Relaxed structures from a DFT study of interstitial Au in SnO2 (P42/mnm)

They can include metastable forms and reference structures, such as a clean host or a free molecule. Learned potentials proposed many of the starting structures, and made any amorphous part.

A periodic cell (AuO48Sn24, charge +3), relaxed in r2SCAN:
73
Lattice="9.5187 0 0 0 9.5187 0 0 0 9.6027" pbc="T T T"
Au 2.377 0.008 0.002
O 6.406 1.448 0.003
O 1.293 1.649 0.012
O 3.302 3.337 0.011
Sn 4.789 4.766 0.006
O 6.2 6.218 0.006
Sn 9.157 0.044 0.081
O 3.701 0.859 1.36
Sn 7.143 2.47 1.633
O 5.665 3.846 1.602
O 0.898 3.925 1.623
O 3.806 5.645 1.611
O 8.597 5.709 1.601
Sn 7.115 7.09 1.648
O 0.744 8.481 1.591
O 5.677 8.594 1.62
O 8.568 0.998 1.707
Sn 2.366 2.58 1.653
Sn 2.29 6.995 1.665
O 1.496 1.442 3.138
O 3.234 8.091 3.139
O 6.131 1.47 3.15
O 3.348 3.302 3.233
O 8.037 3.328 3.228
Sn 4.773 4.785 3.224
Sn 9.464 4.782 3.24
O 6.211 6.224 3.233
O 8.037 8.094 3.211
Sn 0.018 9.507 3.232
Sn 4.73 9.488 3.196
O 1.429 6.193 3.284
O 3.793 0.901 4.764
O 8.62 0.95 4.804
Sn 7.111 2.349 4.783
Sn 2.35 2.36 4.788
O 0.901 3.805 4.795
O 5.693 3.826 4.785
O 3.853 5.731 4.81
O 8.581 5.71 4.819
Sn 2.403 7.177 4.816
Sn 7.161 7.184 4.819
O 0.958 8.635 4.837
O 5.653 8.585 4.797
O 3.327 3.34 6.321
Sn 0.021 0.046 6.406
Sn 4.737 0.029 6.367
O 6.236 1.441 6.392
O 8.064 3.31 6.37
Sn 4.808 4.754 6.365
Sn 9.499 4.752 6.381
O 1.408 6.234 6.371
O 6.237 6.207 6.374
O 1.52 1.443 6.464
O 3.258 8.096 6.464
O 8.14 8.066 6.452
Sn 2.464 2.537 7.939
O 5.703 8.537 7.893
O 8.599 0.943 7.984
O 4.01 1.049 8.011
Sn 7.158 2.443 7.955
O 5.681 3.829 8.001
O 0.95 3.891 7.992
O 3.858 5.616 7.981
O 8.61 5.694 8.002
Sn 2.391 6.962 7.95
Sn 7.129 7.067 7.968
O 1.053 8.679 8.243
Sn 5.118 9.489 9.522
O 8.077 3.317 9.596
Sn 9.486 4.771 9.597
O 1.456 6.198 9.591
O 3.463 7.889 9.594
O 7.861 8.091 9.599

A periodic cell (AuO48Sn24, charge +1), relaxed in r2SCAN:
73
Lattice="9.5187 0 0 0 9.5187 0 0 0 9.6027" pbc="T T T"
O 6.432 1.458 0
O 1.383 1.576 0.002
O 3.305 3.347 0
O 8.089 3.339 0
Sn 0.006 4.758 0
Sn 4.787 4.768 0
O 1.467 6.177 -0.001
O 6.234 6.186 0
O 7.905 8.086 -0.001
Au 2.509 9.379 0.004
Sn 9.305 9.49 0
O 8.631 0.962 1.63
O 4.06 1.142 1.633
Sn 7.191 2.435 1.634
Sn 2.446 2.488 1.646
O 5.698 3.821 1.602
O 0.941 3.863 1.617
O 3.829 5.602 1.633
O 8.627 5.703 1.607
Sn 2.356 7.013 1.645
Sn 7.136 7.098 1.627
O 0.748 8.43 1.604
O 5.707 8.59 1.629
O 1.526 1.403 3.148
O 3.281 8.109 3.143
Sn 4.782 0.034 3.206
O 6.301 1.434 3.214
O 8.083 3.342 3.217
Sn 4.792 4.742 3.224
Sn 0.012 4.774 3.224
O 6.23 6.193 3.21
O 8.028 8.088 3.213
Sn 0.02 9.493 3.208
O 3.294 3.351 3.27
O 1.492 6.178 3.264
O 3.848 0.935 4.801
O 8.686 0.958 4.802
Sn 2.353 2.341 4.802
Sn 7.189 2.369 4.801
O 0.893 3.779 4.802
O 5.713 3.808 4.801
O 3.906 5.741 4.802
O 8.606 5.713 4.801
Sn 2.448 7.18 4.801
Sn 7.132 7.152 4.802
O 0.955 8.583 4.801
O 5.639 8.571 4.802
O 3.295 3.349 6.335
O 1.492 6.178 6.338
Sn 4.781 0.035 6.396
O 6.3 1.434 6.388
O 8.083 3.341 6.385
Sn 4.792 4.74 6.379
Sn 0.012 4.775 6.379
O 6.231 6.191 6.393
O 8.032 8.086 6.391
Sn 0.021 9.493 6.395
O 1.526 1.403 6.455
O 3.28 8.11 6.458
O 8.63 0.962 7.973
O 4.059 1.14 7.971
Sn 7.191 2.435 7.969
Sn 2.446 2.486 7.958
O 5.697 3.821 8.002
O 0.941 3.863 7.986
O 3.831 5.603 7.97
O 8.626 5.702 7.996
Sn 2.357 7.013 7.956
Sn 7.135 7.098 7.975
O 0.755 8.435 7.999
O 5.708 8.59 7.971
Sn 5.045 0.068 9.601
O 3.578 7.686 9.6

A periodic cell (AuO48Sn24, charge +2, atomic moments summing to 0.9 μB), relaxed in r2SCAN:
73
Lattice="9.5187 0 0 0 9.5187 0 0 0 9.6027" pbc="T T T"
Au 2.378 0.008 0
Sn 9.206 0.013 0.014
O 6.387 1.458 0.002
O 1.27 1.689 0.003
O 3.305 3.333 0.002
O 8.08 3.323 -0.001
Sn 4.777 4.766 0.001
O 6.193 6.214 0.001
O 3.914 1.008 1.541
Sn 7.155 2.453 1.633
O 5.673 3.84 1.603
O 0.934 3.917 1.619
O 3.811 5.623 1.618
O 8.597 5.697 1.603
Sn 7.118 7.089 1.634
O 0.788 8.493 1.571
O 5.694 8.584 1.639
O 8.576 0.96 1.655
Sn 2.406 2.539 1.65
Sn 2.331 7.007 1.65
O 1.495 1.438 3.142
O 3.254 8.098 3.141
Sn 4.742 0.015 3.204
O 6.206 1.465 3.189
O 8.061 3.322 3.222
Sn 4.775 4.764 3.226
Sn 9.491 4.778 3.229
O 6.209 6.217 3.222
O 8.049 8.078 3.2
Sn 0.01 9.513 3.215
O 3.317 3.323 3.257
O 1.441 6.207 3.263
O 3.801 0.912 4.795
O 8.632 0.947 4.804
Sn 2.339 2.353 4.8
Sn 7.135 2.361 4.799
O 0.893 3.804 4.8
O 5.697 3.831 4.798
O 3.862 5.732 4.803
O 8.576 5.705 4.805
Sn 2.415 7.182 4.802
Sn 7.138 7.174 4.804
O 0.955 8.624 4.807
O 5.641 8.588 4.798
O 3.312 3.329 6.34
O 1.438 6.213 6.346
Sn 0.012 0.002 6.398
Sn 4.745 0.022 6.388
O 6.224 1.458 6.404
O 8.065 3.32 6.381
Sn 4.782 4.757 6.374
Sn 9.498 4.771 6.377
O 6.211 6.214 6.381
O 8.068 8.071 6.413
O 1.5 1.438 6.461
O 3.26 8.097 6.46
O 5.698 8.576 7.948
O 3.967 1.043 8.031
O 8.58 0.953 7.964
Sn 7.156 2.448 7.968
Sn 2.423 2.529 7.953
O 5.677 3.838 8
O 0.943 3.913 7.986
O 3.821 5.618 7.983
O 8.601 5.696 8
Sn 2.348 6.997 7.953
Sn 7.119 7.083 7.97
O 0.841 8.528 8.061
Sn 5.067 0.005 9.589
Sn 9.496 4.77 9.601
O 1.449 6.204 9.601
O 3.485 7.847 9.601
O 7.889 8.076 9.601

A periodic cell (AuO48Sn24, charge +4, atomic moments summing to 0.9 μB), relaxed in r2SCAN:
73
Lattice="9.5187 0 0 0 9.5187 0 0 0 9.6027" pbc="T T T"
Au 2.377 0.009 0
Sn 9.106 0.1 0.031
O 6.397 1.446 0.001
O 1.288 1.643 0.006
O 3.311 3.328 0.003
Sn 4.799 4.765 0.001
O 6.187 6.243 0.002
O 7.877 8.092 0
O 3.706 0.836 1.351
O 0.907 8.614 1.481
Sn 7.136 2.472 1.643
O 0.913 3.928 1.617
O 5.68 3.857 1.599
O 3.825 5.621 1.613
O 8.593 5.691 1.601
Sn 7.128 7.073 1.647
O 8.559 0.986 1.701
Sn 2.387 2.594 1.656
Sn 2.336 6.958 1.663
O 5.7 8.575 1.668
O 1.504 1.46 3.133
O 3.244 8.076 3.138
Sn 0.029 0.029 3.228
O 6.112 1.473 3.152
O 3.373 3.292 3.239
O 8.04 3.308 3.239
Sn 4.797 4.782 3.232
Sn 9.466 4.764 3.238
O 6.221 6.237 3.24
O 8.122 8.07 3.175
Sn 4.728 9.482 3.22
O 1.393 6.229 3.262
O 3.778 0.876 4.788
O 8.588 0.937 4.801
Sn 7.084 2.338 4.795
Sn 2.364 2.366 4.793
O 0.919 3.817 4.8
O 5.696 3.833 4.796
O 3.834 5.719 4.804
O 8.576 5.701 4.808
Sn 2.388 7.171 4.81
Sn 7.188 7.195 4.808
O 5.685 8.597 4.802
O 0.976 8.66 4.814
O 3.362 3.307 6.34
Sn 0.027 0.052 6.383
O 6.151 1.464 6.429
O 8.053 3.297 6.362
Sn 4.807 4.771 6.365
Sn 9.476 4.754 6.372
O 1.381 6.244 6.364
O 6.233 6.228 6.365
O 8.162 8.061 6.45
Sn 4.725 9.506 6.374
O 1.51 1.459 6.466
O 3.251 8.075 6.469
O 8.574 0.959 7.935
Sn 2.42 2.579 7.94
Sn 2.368 6.944 7.946
O 5.714 8.551 7.902
Sn 7.147 2.462 7.955
O 5.681 3.844 8.002
O 0.93 3.915 7.99
O 3.842 5.608 7.986
O 8.593 5.679 8.004
Sn 7.137 7.066 7.96
O 3.848 0.922 8.121
O 1.05 8.7 8.252
O 8.088 3.294 9.601
Sn 9.476 4.773 9.601
O 1.446 6.209 9.6
O 3.468 7.894 9.597
Sn 5.169 9.438 9.573

A periodic cell (AuO96Sn48, charge +3), relaxed in r2SCAN:
145
Lattice="-9.5187 -9.5187 0 9.5187 -9.5187 0 0 -9.5187 9.6027" pbc="T T T"
O 1.278 -17.411 0.017
O -1.433 -15.759 0.002
O 3.293 -15.723 0.013
Sn 4.766 -14.265 -0.001
O 1.446 -12.833 0.003
O 7.981 -11.054 0
O 3.305 -10.991 0.001
Au -7.141 -9.52 0
Sn -0.005 -9.5 0.003
O 6.284 -8.12 0.006
O -3.225 -7.985 -0.001
O 1.451 -8.048 -0.001
Sn -0.011 -4.773 0
Sn 4.771 -4.774 0.004
O -3.309 -3.33 0.005
Sn 9.148 -9.502 0.078
O -5.832 -8.675 1.369
Sn -2.413 -16.613 1.617
O -3.836 -15.178 1.602
O 0.895 -15.145 1.619
O -5.693 -13.368 1.603
O 3.804 -13.387 1.608
O -0.934 -13.348 1.591
Sn 7.103 -11.952 1.636
Sn -2.365 -11.914 1.605
Sn 2.368 -11.899 1.596
O -8.75 -10.55 1.606
O 5.688 -10.464 1.595
O -3.827 -10.425 1.619
O 0.906 -10.449 1.591
O -0.932 -8.581 1.607
O 3.854 -8.586 1.584
Sn -2.345 -7.097 1.618
Sn 2.391 -7.134 1.59
O -3.849 -5.694 1.6
O 0.934 -5.665 1.606
O -0.917 -3.839 1.612
O -0.966 -18.075 1.699
Sn 2.358 -16.481 1.663
Sn -7.22 -12.047 1.669
O -1.484 -20.495 3.211
Sn -0.002 -19.063 3.248
O -3.318 -17.568 3.2
O 1.486 -17.603 3.156
O 3.348 -15.763 3.239
O -6.212 -15.723 3.191
O -1.465 -15.705 3.202
Sn -4.754 -14.27 3.213
Sn 4.761 -14.27 3.208
Sn -0.029 -14.236 3.222
O -3.308 -12.796 3.201
O 1.444 -12.802 3.21
O 6.207 -12.845 3.227
O -6.277 -10.963 3.153
O -1.448 -10.962 3.195
O 3.306 -10.967 3.184
Sn -4.781 -9.563 3.219
Sn 0.008 -9.514 3.19
Sn 4.767 -9.52 3.179
O -3.377 -8.066 3.156
O 1.456 -8.064 3.183
O -1.471 -6.232 3.228
Sn -0.023 -4.793 3.218
O -8.086 -12.866 3.275
Sn -2.383 -21.42 4.814
Sn 2.377 -21.413 4.836
O 0.936 -19.958 4.825
O -0.907 -18.099 4.81
O 3.807 -18.148 4.784
Sn -2.381 -16.657 4.788
Sn 2.354 -16.684 4.819
O -3.826 -15.188 4.798
O 0.926 -15.203 4.787
O 5.683 -15.226 4.786
O 3.83 -13.355 4.815
O 8.581 -13.37 4.804
O -5.668 -13.314 4.793
O -0.927 -13.332 4.816
Sn -2.352 -11.867 4.801
Sn 2.401 -11.874 4.783
O 5.662 -10.459 4.792
O -3.833 -10.445 4.806
O 0.948 -10.41 4.819
O -0.929 -8.594 4.796
O 3.819 -8.6 4.777
Sn -2.411 -7.172 4.801
Sn 2.379 -7.145 4.767
O 0.906 -5.725 4.809
O -6.196 -15.691 6.327
Sn -0.009 -23.807 6.388
O 1.448 -22.354 6.411
O -1.445 -20.508 6.402
O 3.3 -20.494 6.42
Sn -4.761 -19.014 6.354
Sn -0.012 -19.038 6.423
Sn 4.747 -19.044 6.412
O -3.279 -17.582 6.392
O 1.45 -17.59 6.418
O 6.204 -17.596 6.407
O 3.311 -15.755 6.393
O 8.064 -15.763 6.401
O -1.452 -15.713 6.375
Sn -0.006 -14.288 6.394
Sn 4.784 -14.322 6.38
Sn -4.74 -14.246 6.384
O 6.221 -12.853 6.4
O -3.292 -12.806 6.374
O 1.408 -12.796 6.364
O -1.386 -10.974 6.446
O 3.27 -10.955 6.446
Sn 0.018 -9.476 6.384
O 1.514 -8.076 6.449
O -3.797 -20.002 7.903
Sn -7.06 -16.51 7.933
Sn 2.398 -12.077 7.94
O 0.93 -24.709 8
O -0.926 -22.898 8.001
O 3.821 -22.893 7.996
Sn -2.349 -21.463 7.986
Sn 2.364 -21.424 8.013
O 0.902 -19.972 8.019
O 5.687 -19.976 7.996
O -0.932 -18.093 8.007
O 3.849 -18.109 8.011
O 8.582 -18.133 7.984
O -5.532 -18.008 7.996
Sn 2.387 -16.659 8.007
Sn -2.347 -16.605 7.966
Sn 7.12 -16.644 7.997
O -3.847 -15.2 7.99
O 0.951 -15.171 7.995
O 5.689 -15.211 8.011
O 3.86 -13.414 7.984
O -0.915 -13.345 8.002
Sn -2.417 -11.941 7.985
O 1.069 -10.364 8.234
Sn -4.392 -19.056 9.524
Sn -0.014 -23.784 9.598
O -3.331 -22.317 9.6
O -6.041 -20.665 9.585
O -1.528 -20.438 9.596
Sn 4.76 -19.057 9.6
O -1.454 -15.708 9.597
O 3.31 -15.725 9.599
O 1.462 -12.834 9.589

A periodic cell (AuO96Sn48, charge +1), relaxed in r2SCAN:
145
Lattice="-9.5187 -9.5187 0 9.5187 -9.5187 0 0 -9.5187 9.6027" pbc="T T T"
O 1.355 -17.467 0
O -1.447 -15.745 0
O 3.291 -15.706 -0.001
Sn -0.003 -14.281 0
O -3.317 -12.831 0
O 1.453 -12.838 0
O -5.963 -11.351 0
O -1.49 -10.955 0
O 3.303 -10.99 0
O 7.927 -11.004 0
Au -7.035 -9.661 0.004
Sn 9.28 -9.568 -0.001
Sn -0.004 -9.517 0
Sn 4.754 -9.532 0
Sn -4.491 -9.443 0
O 1.448 -8.061 0
O 6.24 -8.096 0
O -3.155 -8.019 0
O -1.45 -6.189 0
O 3.301 -6.222 0
Sn -4.751 -4.762 0
Sn -0.016 -4.769 0
Sn 4.751 -4.769 0
O -3.311 -3.337 0
O 1.436 -3.337 0
O -0.94 -18.109 1.621
Sn -2.392 -16.65 1.6
Sn 2.424 -16.562 1.647
O -3.835 -15.211 1.593
O 0.924 -15.189 1.608
O -5.713 -13.436 1.63
O -0.926 -13.361 1.596
O 3.829 -13.371 1.604
Sn -7.181 -12.029 1.648
Sn -2.376 -11.921 1.6
Sn 2.374 -11.909 1.597
Sn 7.1 -11.936 1.627
O -8.776 -10.6 1.613
O 0.914 -10.459 1.591
O 5.664 -10.465 1.605
O -3.812 -10.434 1.623
O -0.911 -8.583 1.605
O 3.836 -8.595 1.593
O -5.492 -8.395 1.643
Sn -2.338 -7.103 1.634
Sn 2.377 -7.143 1.599
O -3.835 -5.692 1.611
O 0.925 -5.677 1.609
O -0.93 -3.836 1.612
O -1.502 -20.487 3.216
Sn -0.007 -19.061 3.213
O -3.306 -17.591 3.194
O 1.496 -17.625 3.161
O -6.218 -15.755 3.208
O -1.456 -15.734 3.191
Sn -4.751 -14.313 3.212
Sn -0.007 -14.27 3.206
Sn 4.759 -14.275 3.212
O -3.314 -12.833 3.189
O 1.457 -12.827 3.203
O 6.203 -12.839 3.224
O -6.257 -10.95 3.157
O -1.46 -10.982 3.195
O 3.303 -10.973 3.189
Sn -4.759 -9.499 3.214
Sn -0.002 -9.534 3.192
Sn 4.754 -9.519 3.193
O -3.254 -8.081 3.219
O 1.448 -8.08 3.191
O -1.448 -6.207 3.23
Sn -0.009 -4.771 3.215
O 3.285 -15.689 3.26
O -8.066 -12.862 3.26
Sn 2.398 -21.404 4.817
O 0.926 -19.972 4.808
O -0.902 -18.113 4.797
O 3.826 -18.118 4.81
Sn -2.371 -16.672 4.783
Sn 2.356 -16.683 4.814
O -3.829 -15.218 4.805
O 0.902 -15.232 4.789
O 5.69 -15.218 4.798
O -0.935 -13.352 4.797
O 8.584 -13.352 4.806
O -5.668 -13.338 4.788
O 3.851 -13.337 4.815
Sn -2.395 -11.9 4.786
Sn 2.398 -11.886 4.786
Sn 7.125 -11.901 4.817
O -3.862 -10.457 4.796
O 0.927 -10.453 4.795
O 5.657 -10.456 4.806
O -0.902 -8.594 4.805
O 3.826 -8.599 4.793
Sn -2.371 -7.153 4.819
Sn 2.356 -7.165 4.788
O 0.903 -5.713 4.813
O -6.234 -15.69 6.343
O 1.453 -12.862 6.343
Sn -0.007 -23.788 6.396
O 1.457 -22.346 6.4
O -1.46 -20.5 6.408
O 3.303 -20.491 6.413
Sn -0.002 -19.052 6.41
Sn -4.759 -19.018 6.388
Sn 4.754 -19.038 6.41
O -3.255 -17.599 6.385
O 1.448 -17.598 6.411
O 6.213 -17.591 6.408
O 3.3 -15.755 6.395
O -1.448 -15.725 6.372
O 8.062 -15.733 6.412
Sn -4.76 -14.275 6.39
Sn -0.009 -14.289 6.387
Sn 4.767 -14.313 6.391
O -3.316 -12.839 6.378
O 6.204 -12.833 6.413
O -1.503 -10.968 6.386
O 3.263 -10.951 6.446
Sn -0.008 -9.543 6.389
O 1.496 -8.107 6.442
O 0.923 -24.709 7.995
O -0.925 -22.88 8.007
O 3.829 -22.889 7.998
Sn -2.376 -21.439 8.003
Sn 2.374 -21.427 8.006
O -3.811 -19.952 7.98
O 0.915 -19.978 8.011
O 5.664 -19.984 7.998
O -0.91 -18.102 7.997
O 3.836 -18.113 8.01
O 8.579 -18.108 7.981
O -5.496 -17.918 7.96
Sn 2.377 -16.662 8.003
Sn 7.126 -16.65 8.002
Sn -7.096 -16.563 7.955
Sn -2.338 -16.621 7.969
O -3.834 -15.211 7.992
O 0.925 -15.196 7.994
O 5.684 -15.211 8.01
O -0.931 -13.355 7.99
O 3.805 -13.436 7.973
Sn 2.337 -12.027 7.955
Sn -2.419 -11.936 7.976
O 0.741 -10.601 7.989

A periodic cell (AuO96Sn48, charge +2, atomic moments summing to 0.9 μB), relaxed in r2SCAN:
145
Lattice="-9.5187 -9.5187 0 9.5187 -9.5187 0 0 -9.5187 9.6027" pbc="T T T"
O 1.271 -17.361 0.002
O -1.439 -15.744 0
O 3.304 -15.715 0.002
Sn -0.006 -14.267 -0.001
O -3.32 -12.812 0
O 1.456 -12.83 0
O 3.313 -10.983 0
O 7.95 -11.017 0
O -1.522 -10.93 -0.001
Au -7.139 -9.518 0
Sn -0.01 -9.51 0
Sn 4.77 -9.527 0
Sn 9.209 -9.522 0.012
O 1.448 -8.055 0
O 6.282 -8.108 0.001
O -3.189 -8.02 0
O 3.305 -6.208 0
Sn -4.749 -4.751 0
Sn -0.009 -4.768 0
Sn 4.766 -4.771 0.001
O -3.304 -3.334 0.001
Sn -2.395 -16.629 1.609
O -3.834 -15.198 1.597
O 0.922 -15.152 1.617
O -5.686 -13.397 1.615
O -0.926 -13.354 1.595
O 3.825 -13.371 1.606
Sn -2.365 -11.922 1.608
Sn 2.376 -11.898 1.595
Sn 7.104 -11.941 1.627
O -8.71 -10.543 1.583
O -3.816 -10.45 1.639
O 0.911 -10.454 1.587
O 5.679 -10.463 1.605
O -0.919 -8.575 1.605
O 3.85 -8.584 1.587
O -5.609 -8.522 1.557
Sn -2.342 -7.097 1.625
Sn 2.385 -7.139 1.595
O -3.842 -5.691 1.608
O 0.933 -5.668 1.606
O -0.917 -3.83 1.61
O -0.946 -18.097 1.652
Sn 2.405 -16.513 1.655
Sn -7.178 -12.036 1.655
O -1.469 -20.489 3.201
Sn 0.008 -19.049 3.225
O -3.308 -17.579 3.198
O 1.498 -17.604 3.159
O -6.212 -15.738 3.2
O -1.456 -15.723 3.2
Sn -4.746 -14.295 3.214
Sn -0.015 -14.253 3.215
Sn 4.767 -14.266 3.212
O -3.303 -12.825 3.2
O 1.454 -12.814 3.202
O 6.213 -12.834 3.226
O -6.261 -10.953 3.158
O -1.45 -10.973 3.197
O 3.307 -10.965 3.187
Sn -4.771 -9.514 3.218
Sn 0.004 -9.522 3.187
Sn 4.76 -9.515 3.186
O -3.305 -8.065 3.192
O 1.455 -8.071 3.188
O -1.454 -6.211 3.227
Sn -0.008 -4.776 3.214
O 3.319 -15.714 3.256
O -8.074 -12.851 3.26
Sn -2.381 -21.407 4.811
Sn 2.395 -21.403 4.824
O 0.935 -19.959 4.811
O -0.907 -18.109 4.804
O 3.823 -18.12 4.805
Sn -2.377 -16.668 4.791
Sn 2.361 -16.675 4.822
O -3.827 -15.209 4.805
O 0.913 -15.219 4.788
O 5.691 -15.214 4.795
O -5.67 -13.332 4.79
O -0.93 -13.342 4.807
O 3.847 -13.337 4.814
O 8.587 -13.348 4.798
Sn -2.377 -11.882 4.793
Sn 2.399 -11.882 4.78
O -3.849 -10.444 4.803
O 0.937 -10.436 4.797
O 5.668 -10.448 4.798
O -0.909 -8.593 4.8
O 3.826 -8.598 4.792
Sn -2.381 -7.156 4.81
Sn 2.365 -7.154 4.779
O 0.912 -5.705 4.813
O -6.202 -15.705 6.343
O 1.441 -12.842 6.346
Sn -0.012 -23.78 6.388
O 1.454 -22.337 6.403
O -1.45 -20.496 6.405
O 3.305 -20.485 6.415
Sn -4.766 -19.026 6.377
Sn 0.001 -19.042 6.416
Sn 4.757 -19.034 6.415
O -3.288 -17.586 6.402
O 1.454 -17.591 6.415
O 6.211 -17.583 6.405
O -1.452 -15.722 6.377
O 3.306 -15.742 6.4
O 8.064 -15.731 6.403
Sn -4.75 -14.262 6.389
Sn -0.006 -14.291 6.39
Sn 4.775 -14.303 6.387
O -3.304 -12.827 6.376
O 6.217 -12.833 6.403
O -1.453 -10.972 6.41
O 3.263 -10.952 6.444
Sn 0.013 -9.523 6.385
O 1.503 -8.085 6.445
Sn -7.099 -16.519 7.948
Sn 2.356 -12.042 7.947
O 0.928 -24.678 7.988
O -0.925 -22.877 8.005
O 3.827 -22.888 7.996
Sn -2.363 -21.446 7.994
Sn 2.376 -21.417 8.008
O -3.812 -19.977 7.951
O 0.91 -19.973 8.015
O 5.679 -19.981 7.997
O -0.919 -18.093 7.998
O 3.849 -18.103 8.015
O 8.576 -18.106 7.963
O -5.567 -18.013 8.019
Sn 2.384 -16.659 8.007
Sn -2.343 -16.614 7.975
Sn 7.125 -16.634 7.995
O -3.841 -15.207 7.993
O 0.935 -15.185 7.996
O 5.686 -15.203 8.007
O 3.838 -13.404 7.986
O -0.916 -13.346 7.995
Sn -2.415 -11.941 7.978
O 0.851 -10.515 8.046
O -6.03 -20.713 9.6
Sn -4.449 -19.033 9.59
O -1.454 -15.703 9.602
O 1.457 -12.841 9.6

A periodic cell (AuO96Sn48, charge +4, atomic moments summing to 0.9 μB), relaxed in r2SCAN:
145
Lattice="-9.5187 -9.5187 0 9.5187 -9.5187 0 0 -9.5187 9.6027" pbc="T T T"
O 1.274 -17.416 0.007
O -1.424 -15.768 0
O 3.292 -15.724 0.003
Sn -4.735 -14.3 0.001
O -3.336 -12.787 -0.001
O 1.444 -12.833 0.001
O 3.314 -10.993 0
Au -7.139 -9.518 0
Sn -0.015 -9.495 0
Sn 4.774 -9.541 0
Sn 9.092 -9.441 0.032
O 6.33 -8.142 0.002
O 1.444 -8.044 -0.001
Sn -0.007 -4.78 0.001
O -3.3 -3.326 0.002
O -1.512 -1.53 0.001
O -5.828 -8.689 1.354
O -8.597 -10.432 1.499
Sn -2.41 -16.612 1.623
O -3.826 -15.182 1.6
O 0.89 -15.151 1.613
O -5.663 -13.389 1.609
O -0.936 -13.359 1.597
O 3.806 -13.383 1.607
Sn 7.11 -11.951 1.627
Sn -2.356 -11.931 1.618
Sn 2.366 -11.896 1.591
O 0.898 -10.451 1.581
O 5.701 -10.461 1.602
O -0.944 -8.577 1.604
O 3.861 -8.585 1.58
Sn -2.352 -7.089 1.62
Sn 2.394 -7.138 1.589
O -3.853 -5.686 1.599
O 0.948 -5.657 1.608
O -0.908 -3.835 1.604
O -0.947 -18.071 1.702
Sn 2.375 -16.459 1.665
Sn -7.169 -12.085 1.671
O -3.825 -10.456 1.669
O -1.409 -20.498 3.173
O -3.324 -17.572 3.202
O 1.505 -17.591 3.154
O 3.358 -15.752 3.244
O -6.199 -15.735 3.193
O -1.465 -15.72 3.215
Sn -4.736 -14.288 3.224
Sn 4.77 -14.253 3.208
Sn -0.029 -14.249 3.227
O -3.3 -12.811 3.214
O 1.439 -12.809 3.2
O 6.222 -12.825 3.226
O -6.268 -10.968 3.154
O -1.441 -10.97 3.2
O 3.303 -10.97 3.184
Sn -4.777 -9.565 3.248
Sn 0.005 -9.512 3.178
Sn 4.76 -9.522 3.177
O -3.387 -8.059 3.152
O 1.456 -8.063 3.181
O -1.472 -6.224 3.225
Sn -0.018 -4.791 3.213
Sn 0.021 -19.022 3.251
O -8.109 -12.827 3.261
Sn -2.359 -21.4 4.802
Sn 2.38 -21.41 4.837
O 0.951 -19.938 4.813
O -0.924 -18.107 4.819
O 3.81 -18.145 4.796
Sn -2.401 -16.674 4.801
Sn 2.37 -16.672 4.829
Sn 7.105 -16.683 4.796
O -3.826 -15.198 4.813
O 0.927 -15.21 4.79
O 5.685 -15.214 4.783
O 8.585 -13.357 4.789
O -5.681 -13.332 4.792
O -0.926 -13.341 4.819
O 3.831 -13.345 4.812
Sn -2.346 -11.871 4.806
Sn 2.388 -11.884 4.774
O -3.826 -10.447 4.823
O 0.949 -10.41 4.806
O 5.683 -10.448 4.784
O -0.934 -8.59 4.779
O 3.808 -8.617 4.789
Sn 2.378 -7.145 4.765
O 0.921 -5.704 4.81
O -6.169 -15.728 6.34
Sn -0.024 -23.786 6.378
O 1.439 -22.339 6.41
O -1.436 -20.502 6.4
O 3.303 -20.492 6.421
Sn -4.781 -19.052 6.351
Sn -0.001 -19.033 6.425
Sn 4.753 -19.043 6.424
O -3.351 -17.576 6.43
O 1.456 -17.586 6.419
O 6.2 -17.585 6.402
O -1.463 -15.73 6.376
O 3.319 -15.745 6.402
O 8.059 -15.744 6.388
Sn -0.011 -14.302 6.394
Sn 4.787 -14.306 6.375
Sn -4.741 -14.245 6.39
O -3.287 -12.812 6.377
O 1.401 -12.803 6.358
O 6.224 -12.835 6.387
O 3.254 -10.965 6.448
Sn 0.016 -9.471 6.355
O 1.509 -8.069 6.449
O -1.372 -10.977 6.45
O -3.813 -20.003 7.9
O 8.584 -18.099 7.934
Sn -7.109 -16.469 7.931
Sn 2.384 -12.095 7.937
O 0.903 -24.686 7.993
O -0.934 -22.891 8.002
O 3.811 -22.899 7.994
Sn -2.35 -21.462 7.98
Sn 2.364 -21.417 8.014
O 0.897 -19.97 8.023
O 5.702 -19.978 7.999
O -0.943 -18.094 8
O 3.86 -18.105 8.021
Sn 2.392 -16.659 8.011
Sn -2.35 -16.603 7.975
Sn 7.114 -16.624 7.985
O -3.851 -15.201 7.998
O 0.952 -15.172 7.995
O 5.695 -15.196 8.005
O -0.907 -13.35 8.003
O 3.868 -13.405 7.989
Sn -2.407 -11.947 7.983
O -5.681 -18.123 8.103
O 1.069 -10.347 8.248
Sn -0.024 -23.774 9.601
Sn 4.766 -23.775 9.602
O -6.033 -20.658 9.595
O -1.572 -20.412 9.6
Sn -4.332 -19.113 9.571
O -3.247 -17.506 9.601
O -1.459 -15.709 9.601
O 3.315 -15.723 9.601
O 1.468 -12.83 9.6
